Relaxed structures from a DFT study of interstitial Si in WO3 (P21/c)

They can include metastable forms and reference structures, such as a clean host or a free molecule. Learned potentials proposed many of the starting structures, and made any amorphous part.

A periodic cell (O48SiW16, charge +4), relaxed in r2SCAN:
65
Lattice="0 -10.3897 0 10.5708 0 0.0118 5.0934 -5.1948 7.7434" pbc="T T T"
O 4.074 -1.715 0.024
O 9.264 -6.806 0.081
O 9.236 -1.653 0.142
O 1.526 -8.627 0.154
Si 3.289 -9.105 0.39
O 4.773 -9.812 1.217
O 2.511 -10.403 1.417
W 6.602 -9.096 1.569
O 2.469 -5.422 1.609
O 7.577 -10.586 1.696
O 10.219 -10.143 1.704
O 7.609 -5.309 1.7
O 10.3 -5.01 1.709
O 4.953 -4.935 1.677
W 1.273 -4.05 1.652
W 6.363 -3.8 1.689
W 11.541 -9.002 1.935
W 3.793 -11.671 2.14
O 2.929 -8.079 2.061
O 5.517 -7.462 2.134
O 5.437 -2.241 2.147
W 9.178 -11.857 2.232
O 8.049 -7.944 2.181
W 8.978 -6.36 2.231
O 2.702 -2.678 2.177
O 10.678 -2.433 2.228
O 10.672 -7.509 2.302
W 3.978 -6.552 2.281
O 7.987 -2.803 2.292
O 3.851 -11.234 3.823
O 11.851 -9.47 3.821
O 6.463 -9.374 3.804
O 11.911 -4.327 3.766
O 6.447 -4.354 3.878
O 9.166 -11.354 3.953
O 3.872 -6.216 3.973
O 9.002 -6.035 3.959
O 10.324 -13.22 5.383
O 7.631 -12.877 5.36
O 13.018 -12.862 5.454
W 6.46 -9.005 5.517
O 10.255 -8.03 5.541
W 11.81 -3.841 5.45
W 11.869 -9.093 5.611
O 4.94 -8.018 5.598
O 12.919 -7.68 5.612
O 7.621 -7.579 5.592
W 6.519 -3.876 5.562
O 5.012 -13.25 5.661
W 9.127 -11.683 5.968
O 5.319 -10.592 6.022
O 10.685 -5.418 6.02
W 14.476 -11.704 6.112
O 7.916 -10.346 6.11
O 13.197 -10.296 6.084
W 9.265 -6.551 6.063
O 13.306 -5.074 6.078
O 10.578 -10.646 6.165
W 14.493 -6.414 6.185
O 5.455 -5.45 6.216
O 8.167 -4.762 6.585
O 11.849 -13.885 7.632
O 9.001 -12.718 7.58
O 6.403 -8.803 7.705
O 11.64 -8.736 7.713

A periodic cell (O48SiW16, charge +4), relaxed in r2SCAN:
65
Lattice="0 -10.3897 0 10.5708 0 0.0118 5.0934 -5.1948 7.7434" pbc="T T T"
O 1.41 -8.762 0.043
O 3.938 -6.933 0.087
O 9.461 -6.461 0.082
O 4.148 -1.167 0.129
O 2.207 -5.413 1.548
O 7.58 -10.628 1.633
O 10.237 -10.079 1.638
O 4.953 -4.83 1.586
W 1.106 -3.757 1.62
W 1.27 -9.147 1.734
W 6.664 -9.04 1.677
O 8.084 -7.954 1.724
O 7.649 -5.362 1.74
W 6.696 -3.854 1.689
O 2.366 -10.575 1.817
O 2.801 -2.847 1.764
W 3.8 -6.119 2.019
O 10.225 -4.846 2.073
O 5.473 -2.278 2.143
O 10.772 -2.225 2.123
W 3.892 -11.83 2.203
W 9.173 -11.583 2.167
O 10.781 -7.498 2.204
W 9.3 -6.47 2.203
O 8.145 -2.76 2.163
O 5.369 -7.562 2.365
O 4.886 -9.951 2.531
O 2.934 -8.082 2.539
Si 4.349 -8.561 3.258
O 6.959 -9.181 3.826
O 3.747 -5.91 3.763
O 6.39 -4.091 3.788
O 12.022 -3.966 3.804
O 3.589 -11.775 3.926
O 9.118 -11.277 3.87
O 11.573 -9.405 3.867
O 8.932 -6.446 3.908
O 4.661 -8.165 4.853
O 10.158 -13.242 5.511
O 12.751 -7.576 5.48
W 11.791 -3.861 5.529
W 6.385 -3.785 5.519
O 7.525 -12.743 5.556
W 6.648 -9.123 5.555
W 11.614 -8.976 5.573
O 4.849 -13.237 5.738
O 5.301 -10.576 5.678
O 10.611 -5.431 5.725
O 10.054 -8.039 5.761
W 14.377 -6.457 5.939
O 5.333 -5.475 5.91
O 12.81 -12.832 5.953
O 13.168 -10.2 5.958
O 7.454 -7.542 5.952
O 7.926 -4.954 5.951
W 9.177 -11.792 6.092
W 14.375 -11.552 6.083
O 10.55 -10.637 6.128
O 7.943 -10.209 6.118
W 9.078 -6.345 6.11
O 13.232 -5.051 6.075
O 5.984 -8.882 7.631
O 14.404 -6.899 7.63
O 11.321 -14.189 7.742
O 11.755 -8.728 7.717

A periodic cell (O48SiW16, charge +4), relaxed in r2SCAN:
65
Lattice="0 -10.3897 0 10.5708 0 0.0118 5.0934 -5.1948 7.7434" pbc="T T T"
O 9.564 -6.571 0.045
O 9.322 -1.704 0.039
O 4.304 -1.397 0.026
O 2.446 -5.493 1.482
O 7.668 -10.632 1.601
O 5.01 -5.087 1.605
W 1.455 -4.005 1.55
O 2.42 -10.549 1.678
O 10.308 -10.257 1.674
W 11.673 -9.037 1.71
O 7.994 -7.981 1.71
O 7.716 -5.357 1.677
W 6.376 -3.886 1.678
O 2.806 -2.82 1.672
W 6.668 -9.183 1.792
O 10.39 -5.005 2.1
W 9.291 -1.506 2.085
W 3.829 -11.576 2.2
O 5.045 -10.226 2.228
O 2.733 -7.984 2.212
O 5.406 -7.626 2.197
W 9.154 -6.326 2.206
O 8.067 -2.804 2.194
O 5.379 -2.482 2.225
O 10.766 -2.465 2.175
O 10.603 -7.663 2.254
W 3.934 -6.62 2.261
O 12.269 -4.023 3.745
O 6.844 -9.175 3.803
O 3.537 -11.679 3.924
O 9.215 -11.335 3.897
O 11.807 -9.441 3.886
O 3.876 -6.111 3.939
O 6.568 -4.321 3.904
O 8.86 -6.323 3.952
O 7.538 -12.692 5.383
O 4.933 -8.002 5.422
W 11.976 -3.921 5.44
O 10.225 -13.337 5.522
W 6.465 -8.95 5.539
O 4.934 -13.28 5.577
W 11.967 -9.067 5.585
O 10.231 -8.061 5.626
O 12.923 -7.561 5.551
O 10.733 -5.437 5.639
W 6.55 -3.769 5.566
O 5.418 -10.63 5.658
W 9.153 -11.431 5.756
O 7.564 -7.506 5.891
O 12.87 -12.827 5.958
O 13.355 -10.188 6.04
W 9.304 -6.591 6.021
W 14.535 -11.681 6.051
O 10.689 -10.62 6.082
O 8.02 -10.124 6.117
W 14.544 -6.424 6.078
O 5.479 -5.464 6.122
O 13.322 -5.014 6.145
O 8.356 -4.585 6.42
Si 9.552 -13.929 6.937
O 9.038 -12.467 7.47
O 6.112 -9.01 7.594
O 10.944 -14.329 7.742
O 6.332 -13.885 7.728
O 11.677 -8.743 7.713

A periodic cell (O120SiW40, charge +4), relaxed in r2SCAN:
161
Lattice="5.0934 -10.3897 7.7434 -10.3788 -5.1948 -7.7494 5.4774 -10.3897 -7.7316" pbc="T T T"
W -3.656 -14.397 -13.848
O -3.601 -14.508 -11.684
O -1.092 -16.604 -11.572
O -6.3 -11.338 -11.608
W -3.756 -14.174 -9.969
O 0.008 -18.412 -9.927
O -2.6 -18 -9.9
W 1.588 -14.24 -9.916
O -5.278 -13.177 -9.948
O 0.005 -13.231 -9.909
O -2.601 -12.784 -9.801
O -4.816 -15.803 -9.576
W -1.088 -21.972 -9.542
O 0.453 -15.814 -9.488
O -2.182 -10.207 -9.464
O -2.191 -20.585 -9.42
W -1.085 -16.786 -9.398
O -2.235 -15.391 -9.404
W -0.982 -11.683 -9.413
W -6.347 -11.57 -9.392
O -4.819 -10.593 -9.415
O -7.505 -10.188 -9.405
O -1.028 -22.455 -7.855
O 1.514 -19.156 -7.804
O -3.955 -14.062 -7.753
O 1.443 -14.033 -7.759
O -3.68 -8.7 -7.799
O -1.079 -17.182 -7.683
O -6.402 -12.018 -7.662
O -1.013 -11.939 -7.684
O 4.227 -11.902 -7.665
O -6.342 -6.848 -7.695
O 2.622 -20.955 -6.073
O -0.081 -20.511 -6.079
W 1.517 -19.533 -6.099
O -2.73 -15.834 -6.11
W -3.615 -14.286 -6.052
O -2.677 -10.574 -6.093
O -5.351 -10.046 -6.144
W -3.613 -9.033 -6.078
W 1.516 -8.986 -6.055
O -8.01 -5.411 -6.121
O 2.581 -15.797 -6.014
O -0.128 -15.327 -5.964
O 5.15 -15.314 -6.034
W 1.467 -14.393 -6.045
O 2.54 -10.551 -6.049
O -0.078 -10.074 -5.95
O -5.423 -4.971 -5.999
O 5.16 -10.114 -5.925
O -2.254 -13.15 -5.779
O 2.992 -23.573 -5.675
W -6.517 -11.317 -5.707
O 0.395 -23.113 -5.587
W -1.063 -22.067 -5.572
O -2.274 -18.382 -5.589
O 3.015 -18.375 -5.563
O 2.973 -13.172 -5.625
W -1.023 -11.615 -5.556
O -7.606 -8.035 -5.601
O -2.23 -7.956 -5.58
O 3.013 -7.947 -5.647
O -4.905 -7.553 -5.557
O 0.389 -7.492 -5.55
O 0.404 -17.947 -5.538
W 4.184 -16.965 -5.511
W -1.097 -16.945 -5.532
O 0.388 -12.726 -5.541
O 5.623 -12.678 -5.537
W 3.983 -11.669 -5.527
W -6.45 -6.622 -5.541
W -1.091 -6.381 -5.535
O -4.936 -12.716 -5.383
Si -5.935 -13.735 -4.523
O -6.58 -11.097 -3.957
O -3.852 -9.369 -3.978
O 1.444 -19.827 -3.929
O -3.455 -14.554 -3.903
O 6.666 -14.577 -3.918
O 1.447 -14.52 -3.894
O 1.463 -9.34 -3.905
O -3.817 -4.166 -3.912
O 4.039 -21.808 -3.842
O -1.247 -16.598 -3.817
O 4.093 -16.549 -3.814
O -1.273 -11.403 -3.832
O 3.931 -11.385 -3.804
O -1.206 -6.116 -3.814
O -5.651 -13.421 -2.918
W -3.944 -8.995 -2.261
W 1.509 -19.473 -2.215
W 6.603 -19.367 -2.204
O -0.148 -18.458 -2.158
O 5.079 -18.392 -2.169
O 2.514 -17.976 -2.221
O 7.759 -17.962 -2.249
W -3.692 -14.333 -2.175
W 1.323 -14.161 -2.176
W 6.601 -14.178 -2.204
O -0.214 -13.193 -2.179
O 5.082 -13.192 -2.157
W 1.379 -8.973 -2.192
O -0.164 -7.991 -2.155
O -2.774 -7.596 -2.193
O 2.522 -7.566 -2.158
W 1.322 -3.788 -2.204
O -0.192 -2.799 -2.176
O -2.786 -17.973 -2.143
O 2.492 -12.773 -2.022
O -2.863 -12.735 -2.029
O -2.807 -2.415 -2.044
O -4.981 -10.671 -1.859
O -5.03 -15.77 -1.847
O 5.568 -20.993 -1.721
O 8.142 -20.552 -1.659
W -1.125 -16.983 -1.682
O 0.264 -15.814 -1.741
O 5.572 -15.79 -1.674
O 2.861 -15.384 -1.677
W -1.257 -11.552 -1.661
O 0.284 -10.575 -1.729
O -2.399 -10.16 -1.698
O 2.889 -10.164 -1.65
O 0.262 -5.391 -1.682
O -2.419 -5.021 -1.666
W 4.023 -16.758 -1.644
O -2.363 -15.398 -1.637
W 4.034 -11.562 -1.618
W -1.242 -6.429 -1.638
O -4.13 -14.015 -0.101
O 6.567 -19.111 -0.037
O 1.235 -14.027 -0.03
O 6.591 -13.927 -0.033
O 1.393 -8.711 0.025
O 1.23 -3.5 -0.035
O 3.98 -17.158 0.065
O -1.241 -11.932 0.055
O 4.126 -11.801 0.132
O -1.289 -6.813 0.072
O 7.686 -15.771 1.636
O 2.283 -5.391 1.602
O 2.367 -15.803 1.722
O 4.998 -15.271 1.732
W 1.191 -14.392 1.684
W 6.642 -14.299 1.675
O 2.469 -10.554 1.714
O -0.22 -10.149 1.698
W 1.286 -9.173 1.719
W 1.093 -3.786 1.683
O 2.824 -13.226 2.08
O 0.211 -12.76 2.189
O 5.498 -12.694 2.219
W -1.344 -11.793 2.175
W 3.907 -11.829 2.249
O 0.261 -7.525 2.22
O 4.962 -9.902 2.402
O 3.016 -8.066 2.521
O 6.521 -14.577 3.83
O 1.2 -9.429 3.831
O 3.691 -11.505 3.972
W 3.817 -11.556 6.084

A periodic cell (O120SiW40, charge +4), relaxed in r2SCAN:
161
Lattice="5.0934 -10.3897 7.7434 -10.3788 -5.1948 -7.7494 5.4774 -10.3897 -7.7316" pbc="T T T"
W -3.662 -14.34 -13.815
O -1.053 -16.527 -11.551
O -3.615 -14.616 -11.624
O -6.458 -11.4 -11.514
O 0.02 -18.406 -9.938
W -3.538 -14.296 -9.903
W 1.669 -14.227 -9.948
O -5.268 -13.261 -9.859
O 0.017 -13.248 -9.888
O -2.612 -12.739 -9.884
O -2.605 -17.911 -9.844
O -4.749 -10.665 -9.685
W -1.09 -21.903 -9.378
O -2.231 -20.506 -9.361
W -0.924 -16.905 -9.421
O -4.788 -15.78 -9.405
O 0.506 -15.814 -9.432
O -2.134 -15.365 -9.426
W -6.191 -11.788 -9.435
W -0.942 -11.73 -9.402
O -2.166 -10.176 -9.37
O -7.103 -9.767 -9.002
Si -5.931 -8.687 -8.57
O -6.427 -7.213 -7.987
O 1.387 -19.22 -7.827
O -3.787 -13.963 -7.764
O 1.515 -13.955 -7.794
O -4.47 -8.998 -7.811
O -1.035 -22.279 -7.66
O -1.052 -17.201 -7.672
O -1.073 -12.013 -7.677
O 4.178 -11.969 -7.685
O -6.22 -11.919 -7.678
O 2.591 -20.996 -6.13
W 1.476 -19.596 -6.101
O 2.609 -15.752 -6.076
W -3.846 -14.362 -6.054
W 1.488 -14.351 -6.084
O -2.763 -10.557 -6.113
W 1.428 -9.18 -6.066
O -7.973 -5.357 -6.141
O -2.679 -15.75 -6.039
O -0.077 -15.334 -6.027
O 2.577 -10.561 -6.035
O -0.121 -10.152 -5.982
O 5.189 -10.143 -6.007
O -0.075 -20.521 -5.879
O 5.194 -15.334 -5.944
W -3.897 -9.2 -5.911
O -2.394 -7.955 -5.862
O 2.981 -18.355 -5.732
O -5.436 -10.122 -5.732
O 2.952 -23.554 -5.581
O -2.299 -18.314 -5.57
O 0.38 -17.941 -5.551
W -1.116 -16.958 -5.643
O -2.344 -13.144 -5.576
O 2.955 -13.141 -5.553
O -7.614 -7.925 -5.62
O 2.94 -7.942 -5.64
O -4.959 -7.519 -5.585
W -1.172 -6.574 -5.568
O 0.336 -23.152 -5.474
W -1.182 -22.15 -5.494
W 4.137 -16.967 -5.532
O -4.955 -12.765 -5.49
O 0.352 -12.764 -5.515
O 5.641 -12.739 -5.511
W -6.49 -11.801 -5.499
W -1.149 -11.779 -5.525
W 4.135 -11.743 -5.499
O 0.313 -7.587 -5.532
W -6.471 -6.513 -5.523
O 1.691 -19.719 -3.976
O -3.851 -14.56 -3.873
O 1.443 -14.591 -3.9
O 6.761 -14.513 -3.887
O -3.726 -9.278 -3.939
O 1.492 -9.297 -3.875
O -3.863 -4.218 -3.923
O 4.026 -21.778 -3.792
O 3.957 -16.635 -3.81
O -1.19 -16.473 -3.821
O -6.68 -11.448 -3.792
O -1.284 -11.364 -3.822
O 4.064 -11.322 -3.795
O -1.34 -6.28 -3.843
W 1.591 -19.517 -2.258
O -0.2 -18.512 -2.25
O -2.842 -17.827 -2.285
W 6.625 -19.341 -2.17
O 5.059 -18.395 -2.179
W 1.443 -14.154 -2.203
W -4.009 -14.101 -2.183
W 6.637 -14.124 -2.181
O -5.535 -13.172 -2.199
O -0.182 -13.199 -2.19
O 5.087 -13.163 -2.167
O 2.494 -12.71 -2.19
W -3.786 -9.027 -2.15
W 1.389 -8.969 -2.159
O -0.179 -7.983 -2.179
W 1.377 -3.69 -2.158
O -0.168 -2.794 -2.209
O -2.781 -2.368 -2.195
O -2.823 -12.725 -2.123
O 2.442 -17.957 -1.976
O 7.733 -17.932 -2.04
W -1.268 -16.581 -1.962
O -2.794 -7.546 -2.044
O 2.466 -7.455 -2.007
O 5.568 -15.769 -1.768
O -5.023 -10.582 -1.836
O 0.276 -10.572 -1.764
O 5.566 -21.004 -1.71
O 8.167 -20.542 -1.652
W 4.063 -16.761 -1.674
O -4.987 -15.768 -1.684
O 0.294 -15.772 -1.67
O 2.897 -15.335 -1.696
W -1.184 -11.664 -1.686
O -2.392 -10.166 -1.697
O 2.901 -10.116 -1.664
W -1.134 -6.382 -1.679
O 0.388 -5.405 -1.736
O -2.333 -4.952 -1.736
O -2.364 -15.262 -1.593
W 4.063 -11.543 -1.64
O 1.31 -13.918 -0.065
O 6.51 -19.187 -0.035
O 4.078 -17.085 0.047
O 6.526 -13.957 0.012
O -4.052 -13.906 -0.039
O -1.239 -11.978 0.032
O 1.223 -8.812 -0.033
O -1.2 -6.707 0.035
O 1.224 -3.524 -0.032
O 3.98 -11.966 0.06
O 2.399 -15.741 1.649
O -0.296 -15.365 1.617
W 1.254 -14.354 1.634
O 2.399 -5.352 1.649
O 7.701 -15.729 1.704
W 6.527 -14.357 1.722
O 2.374 -10.586 1.705
O 5 -10.165 1.738
W 1.228 -9.2 1.683
W 1.248 -3.961 1.683
O 4.998 -15.356 1.825
O -0.325 -10.16 1.767
O 2.749 -7.989 2.079
O 2.76 -13.159 2.176
O 0.162 -12.773 2.207
W -1.348 -11.779 2.229
W 3.932 -11.765 2.239
O 0.171 -7.566 2.215
O 5.451 -12.765 2.258
O 6.623 -14.6 3.909
O 3.848 -11.342 3.943
O 1.262 -9.339 3.85
W 3.842 -11.53 6.091

A periodic cell (O48SiW16, charge +4), relaxed in r2SCAN:
65
Lattice="0 -10.3897 0 10.5708 0 0.0118 5.0934 -5.1948 7.7434" pbc="T T T"
O 9.205 -6.74 0.02
O 1.486 -8.496 0.097
O 9.163 -1.673 0.138
O 3.957 -1.612 0.055
Si 2.009 -7.109 0.859
O 2.274 -5.572 1.548
O 10.234 -10.166 1.62
O 4.982 -4.952 1.606
O 2.357 -10.674 1.705
O 7.661 -10.642 1.744
O 5.003 -10.189 1.67
W 6.514 -9.208 1.675
O 10.277 -4.915 1.675
W 6.604 -4.002 1.703
W 1.162 -3.852 1.662
O 7.706 -5.432 1.772
O 11.012 -7.363 1.879
W 11.76 -9.381 1.951
O 8.192 -8.051 2.143
O 2.84 -7.882 2.148
O 2.856 -2.921 2.15
O 10.764 -2.312 2.143
W 9.111 -11.803 2.213
O 5.529 -7.511 2.216
W 9.249 -6.606 2.158
O 5.547 -2.405 2.153
W 3.986 -1.483 2.163
W 4.124 -6.435 2.342
O 8.097 -2.884 2.347
O 6.43 -9.353 3.791
O 11.678 -9.36 3.788
O 6.374 -4.316 3.821
O 11.757 -4.211 3.808
O 3.903 -11.44 3.857
O 9.223 -11.337 3.918
O 9.291 -6.307 3.88
O 4.008 -6.028 4.013
O 7.57 -12.825 5.379
O 12.879 -12.824 5.533
W 6.404 -8.947 5.5
O 7.586 -7.594 5.522
W 6.469 -3.826 5.512
W 11.716 -3.806 5.522
O 4.915 -13.216 5.626
O 10.179 -13.182 5.617
O 4.877 -7.937 5.592
O 12.862 -7.582 5.551
W 11.785 -8.956 5.668
O 10.206 -8.055 5.683
O 7.898 -10.22 5.927
O 13.164 -10.248 5.903
W 9.094 -11.565 5.974
W 14.425 -11.643 6.042
O 5.305 -10.556 6.037
O 7.928 -5.031 6.014
W 9.125 -6.414 6.085
O 10.607 -5.393 6.057
O 13.209 -5.035 6.085
O 10.558 -10.6 6.213
W 14.449 -6.345 6.205
O 5.345 -5.331 6.303
O 11.695 -13.982 7.728
O 8.593 -12.062 7.72
O 6.397 -8.752 7.691
O 11.829 -8.802 7.733

A periodic cell (O48SiW16, charge +4), relaxed in HSE06:
65
Lattice="0 -10.3897 0 10.5708 0 0.0118 5.0934 -5.1948 7.7434" pbc="T T T"
O 6.238 -9.012 0.022
O 1.427 -8.821 0.05
O 3.942 -6.891 0.103
O 9.437 -6.4 0.073
O 4.121 -1.13 0.121
O 2.239 -5.366 1.574
O 4.985 -4.859 1.624
W 1.109 -3.745 1.607
O 7.613 -10.578 1.686
O 10.262 -10.111 1.654
W 1.271 -9.163 1.735
W 6.667 -9.018 1.684
O 8.046 -7.899 1.714
W 6.699 -3.853 1.684
O 7.677 -5.325 1.799
O 2.776 -2.806 1.755
O 2.378 -10.558 1.864
W 3.802 -6.115 2.023
O 10.765 -7.515 2.143
O 10.265 -4.867 2.083
O 8.11 -2.717 2.121
O 5.46 -2.28 2.078
O 10.74 -2.251 2.096
W 3.898 -11.82 2.211
W 9.171 -11.58 2.177
W 9.313 -6.465 2.206
O 5.359 -7.568 2.347
O 4.879 -9.938 2.529
O 2.937 -8.072 2.531
Si 4.355 -8.54 3.257
O 6.936 -9.159 3.834
O 3.743 -5.932 3.752
O 6.376 -4.036 3.793
O 12.001 -3.922 3.813
O 3.635 -11.82 3.924
O 9.139 -11.337 3.874
O 11.538 -9.36 3.862
O 8.977 -6.481 3.898
O 4.663 -8.152 4.841
O 12.785 -7.633 5.501
W 11.802 -3.86 5.528
W 6.386 -3.789 5.518
O 10.196 -13.211 5.565
O 7.568 -12.796 5.594
W 6.648 -9.135 5.553
W 11.609 -8.983 5.564
O 5.265 -10.534 5.67
O 10.571 -5.387 5.731
O 4.887 -13.207 5.775
O 10.091 -8.005 5.783
O 13.125 -10.262 5.898
W 14.372 -6.463 5.93
O 5.294 -5.457 5.883
O 7.879 -5.015 5.909
O 12.856 -12.88 5.976
O 7.487 -7.601 5.967
O 13.182 -5.105 6.029
W 9.18 -11.796 6.111
W 14.374 -11.549 6.086
O 10.508 -10.608 6.109
O 7.902 -10.272 6.079
W 9.082 -6.342 6.119
O 5.98 -8.898 7.634
O 14.396 -6.872 7.61
O 11.77 -8.809 7.714

A periodic cell (O48SiW16, charge +3, net moment 1 μB), relaxed in HSE06:
65
Lattice="0 -10.3897 0 10.5708 0 0.0118 5.0934 -5.1948 7.7434" pbc="T T T"
O 1.525 -8.649 0.138
O 9.281 -6.741 0.058
O 9.209 -1.602 0.127
Si 3.292 -9.114 0.438
O 4.747 -9.855 1.216
O 2.487 -10.43 1.401
W 6.626 -9.02 1.585
O 10.26 -10.181 1.731
O 2.47 -5.399 1.694
O 7.635 -5.289 1.728
O 4.983 -4.994 1.733
W 1.284 -3.961 1.676
W 6.408 -3.827 1.675
O 7.591 -10.551 1.764
O 10.333 -5.022 1.779
W 11.567 -9.017 1.914
O 2.917 -8.095 1.988
W 3.83 -11.645 2.127
O 8.017 -7.9 2.102
O 5.45 -7.535 2.103
O 2.685 -2.635 2.139
O 5.374 -2.307 2.12
W 9.127 -11.81 2.226
O 10.635 -7.565 2.248
W 9.04 -6.311 2.231
O 10.603 -2.464 2.168
W 3.95 -6.501 2.28
O 7.929 -2.76 2.255
O 3.865 -11.254 3.81
O 11.865 -9.418 3.81
O 6.48 -9.326 3.837
O 11.916 -4.258 3.782
O 6.472 -4.353 3.935
O 9.162 -11.395 3.951
O 3.868 -6.268 3.977
O 9.011 -6.082 3.959
O 10.346 -13.202 5.406
O 7.649 -12.888 5.366
O 13.043 -12.888 5.504
W 6.473 -8.998 5.538
O 10.275 -8.024 5.546
W 11.812 -3.834 5.466
W 11.871 -9.102 5.6
O 4.973 -7.988 5.644
O 7.646 -7.593 5.634
W 6.537 -3.875 5.598
O 5.045 -13.218 5.689
O 12.937 -7.717 5.654
W 9.118 -11.692 5.973
O 5.296 -10.561 5.99
O 13.163 -10.331 6.033
O 10.673 -5.412 5.982
O 13.284 -5.101 6.034
W 14.489 -11.702 6.094
O 10.55 -10.638 6.131
O 7.902 -10.365 6.094
W 9.28 -6.557 6.062
W 14.493 -6.408 6.18
O 5.427 -5.423 6.21
O 8.166 -4.768 6.597
O 8.995 -12.717 7.549
O 11.823 -13.932 7.627
O 6.414 -8.852 7.715
O 11.625 -8.8 7.704
O 9.191 -6.906 7.747

A periodic cell (O48SiW16, charge +4), relaxed in DD-RSH-CAM:
65
Lattice="0 -10.3897 0 10.5708 0 0.0118 5.0934 -5.1948 7.7434" pbc="T T T"
O 6.282 -9.01 0.047
O 1.449 -8.878 0.073
O 3.951 -6.858 0.109
O 9.372 -6.38 0.067
O 4.053 -1.117 0.109
O 2.276 -5.328 1.578
W 1.121 -3.728 1.599
O 7.651 -10.532 1.714
O 10.285 -10.139 1.682
W 1.275 -9.173 1.747
W 6.683 -8.99 1.701
O 8.026 -7.854 1.741
O 5.009 -4.878 1.664
W 6.702 -3.85 1.683
O 2.749 -2.774 1.789
O 2.388 -10.546 1.938
O 7.707 -5.281 1.865
W 3.805 -6.106 2.024
O 5.431 -2.282 2.013
O 10.751 -7.536 2.09
O 10.311 -4.895 2.054
O 8.073 -2.672 2.072
O 10.702 -2.281 2.069
W 3.902 -11.807 2.219
W 9.162 -11.574 2.187
W 9.34 -6.454 2.201
O 5.346 -7.585 2.332
O 4.872 -9.94 2.519
O 2.94 -8.065 2.513
Si 4.343 -8.545 3.237
O 3.728 -5.946 3.737
O 6.912 -9.179 3.831
O 6.361 -3.957 3.799
O 11.962 -3.921 3.83
O 3.704 -11.84 3.925
O 9.138 -11.377 3.868
O 11.513 -9.311 3.872
O 9.046 -6.485 3.887
O 4.655 -8.144 4.81
W 6.643 -9.155 5.54
O 12.803 -7.681 5.533
W 11.812 -3.868 5.533
W 6.39 -3.791 5.515
O 10.245 -13.169 5.618
O 7.616 -12.851 5.636
W 11.601 -8.987 5.569
O 5.222 -10.497 5.704
O 4.942 -13.167 5.824
O 10.124 -7.967 5.819
O 5.252 -5.427 5.831
O 10.519 -5.338 5.766
O 13.087 -10.315 5.855
O 7.511 -7.653 5.935
W 14.369 -6.472 5.902
O 7.825 -5.076 5.86
O 12.906 -12.931 5.958
O 7.86 -10.318 6.044
O 13.135 -5.155 5.993
W 9.181 -11.799 6.126
W 14.363 -11.55 6.088
O 10.458 -10.572 6.09
W 9.074 -6.34 6.119
O 6.027 -8.895 7.639
O 14.422 -6.858 7.567
O 11.777 -8.88 7.72

A periodic cell (O48SiW16, charge +3, net moment 1 μB), relaxed in DD-RSH-CAM:
65
Lattice="0 -10.3897 0 10.5708 0 0.0118 5.0934 -5.1948 7.7434" pbc="T T T"
O 9.278 -6.676 0.041
O 9.196 -1.543 0.129
O 1.534 -8.666 0.15
Si 3.292 -9.105 0.443
O 4.744 -9.845 1.204
O 2.5 -10.411 1.418
W 6.621 -9.015 1.567
O 2.485 -5.394 1.746
W 1.282 -3.978 1.688
W 6.406 -3.83 1.676
O 7.595 -10.515 1.8
O 10.299 -10.205 1.756
O 7.653 -5.267 1.773
O 10.349 -5.052 1.823
O 5.006 -5.016 1.778
W 11.565 -9.017 1.92
O 2.928 -8.09 1.955
O 8.002 -7.879 2.047
W 3.818 -11.656 2.099
O 5.437 -7.548 2.073
O 2.661 -2.622 2.089
O 10.569 -2.49 2.135
O 5.343 -2.345 2.092
W 9.126 -11.817 2.221
O 10.612 -7.589 2.2
W 9.037 -6.314 2.234
O 7.905 -2.73 2.225
W 3.955 -6.507 2.288
O 3.854 -11.288 3.769
O 11.866 -9.357 3.811
O 11.916 -4.203 3.784
O 9.17 -11.432 3.938
O 6.486 -9.265 3.861
O 3.88 -6.334 3.979
O 9.009 -6.143 3.953
O 6.473 -4.336 3.972
O 10.389 -13.171 5.43
O 7.674 -12.909 5.367
O 13.079 -12.923 5.534
W 11.82 -3.826 5.467
W 11.874 -9.102 5.603
W 6.483 -8.989 5.552
O 10.305 -7.993 5.574
W 6.544 -3.86 5.62
O 5.078 -13.18 5.729
O 5.011 -7.956 5.698
O 12.959 -7.76 5.708
O 7.673 -7.616 5.683
O 5.254 -10.531 5.942
O 10.644 -5.379 5.949
W 9.109 -11.697 5.964
O 13.12 -10.37 5.979
O 13.261 -5.142 5.981
W 14.491 -11.694 6.089
O 10.504 -10.615 6.109
O 7.874 -10.397 6.064
W 9.292 -6.549 6.06
W 14.495 -6.4 6.186
O 5.39 -5.386 6.209
O 8.151 -4.765 6.607
O 8.987 -12.713 7.524
O 11.832 -13.976 7.619
O 6.412 -8.923 7.734
O 11.618 -8.85 7.715
O 9.215 -6.87 7.736
